Relaxed structures: TaSbO5

Hydrostatic pressure was applied to TaSbO5. The atoms and the lattice relaxed at each pressure.

TaSbO5 (I4mm), at 1.5 GPa, relaxed in PBE (GPAW):
{"group": "I4mm", "cell": {"a": 5.314, "c": 9.209}, "sites": [["O", "2a", 0, 0, 0.9997], ["O", "8c", 0.2497, 0.2497, 0.7486], ["Sb", "2a", 0, 0, 0.2082], ["Ta", "2a", 0, 0, 0.7977]]}

TaSbO5 (I4mm), at 3 GPa, relaxed in PBE (GPAW):
{"group": "I4mm", "cell": {"a": 5.306, "c": 9.124}, "sites": [["O", "2a", 0, 0, 0.9999], ["O", "8c", 0.2498, 0.2498, 0.7485], ["Sb", "2a", 0, 0, 0.2094], ["Ta", "2a", 0, 0, 0.7969]]}

TaSbO5 (I4mm), at 4.5 GPa, relaxed in PBE (GPAW):
{"group": "I4mm", "cell": {"a": 5.299, "c": 9.035}, "sites": [["O", "2a", 0, 0, 0], ["O", "8c", 0.2499, 0.2499, 0.7483], ["Sb", "2a", 0, 0, 0.2107], ["Ta", "2a", 0, 0, 0.796]]}

TaSbO5 (I4mm), at 6 GPa, relaxed in PBE (GPAW):
{"group": "I4mm", "cell": {"a": 5.293, "c": 8.947}, "sites": [["O", "2a", 0, 0, 0.0002], ["O", "8c", 0.25, 0.25, 0.7482], ["Sb", "2a", 0, 0, 0.2121], ["Ta", "2a", 0, 0, 0.795]]}
